Computed properties of MgZn3Hg2Te6 (C2)

This crystal was built from MgCd3Hg2Te6 (C2; itself made from CdTe by substitution) by replacing Cd by Zn.

VASP relaxed the cell in HSE06, with PBE PAW potentials (Mg, Zn, Te_GW, Hg), a 500 eV cutoff, Gaussian smearing of 0.02 eV, 25% exact exchange screened at 0.2 1/Å, and energies, forces and stresses corrected to twice the k-points along each axis by r2SCAN's change. A copy was also relaxed with r2SCAN (VASP) and the machine-learned potential PET-OMat-S.

Computing times, on virtual CPUs of a shared AMD EPYC server
Method | k-points | One run
HSE06 (VASP) | 2×2×2 | 5 min on 16 CPUs
r2SCAN (VASP) | 4×4×4 | 6 min on 16 CPUs
PET-OMat-S | n/a | under 1 s on 1 CPU
One run is the wall time to compute the 12-atom cell from scratch, at fixed geometry with those k-points, plus any analysis of its bands, orbitals and charges, which differs between methods. Semilocal runs correct the energies, forces and stresses of HSE06 (VASP) for a coarse k-mesh, and a single run's time leaves them out.

Spin-orbit coupling is left out of the properties listed below, though the crystal holds Hg and Te. The HSE06 k-mesh is coarse, which can put its gap about 0.1 eV off.

Method | Band gap (eV) | Formation energy (eV/atom) | Volume per atom (Å³) | Bulk modulus (GPa)
HSE06 | 1.48 | −0.561 | 31.75 | n/a
r2SCAN | 1.08 | −0.511 | 31.59 | n/a
PET-OMat-S | n/a | −0.426 | 32.64 | 37

In HSE06 the gap is direct; the valence edge is mainly Te p; the conduction edge is mainly Te s, Hg s and Zn s. PBEsol in the program Quantum ESPRESSO disagrees on the band gap, giving 0.62 eV.

At 0 K, PET-OMat-S finds no imaginary vibration in a supercell of 24 atoms.

The crystal is monoclinic (C2). Its primitive cell in POSCAR format:
MgZn3Hg2Te6
1.0
3.1529 -9.5531 0.0006
3.1529 9.5531 0.0006
0.0011 0 6.3242
Mg Zn Te Hg
1 3 6 2
Direct
0.4996 0.5004 0.5
0.3322 0.6678 0
0.6705 0.3295 0
0.831 0.169 0.5
0.514 0.0059 0.7609
0.8231 0.6497 0.7596
0.1638 0.3453 0.7429
0.9941 0.486 0.2391
0.3503 0.1769 0.2404
0.6547 0.8362 0.2571
0.9967 0.0033 0
0.17 0.83 0.5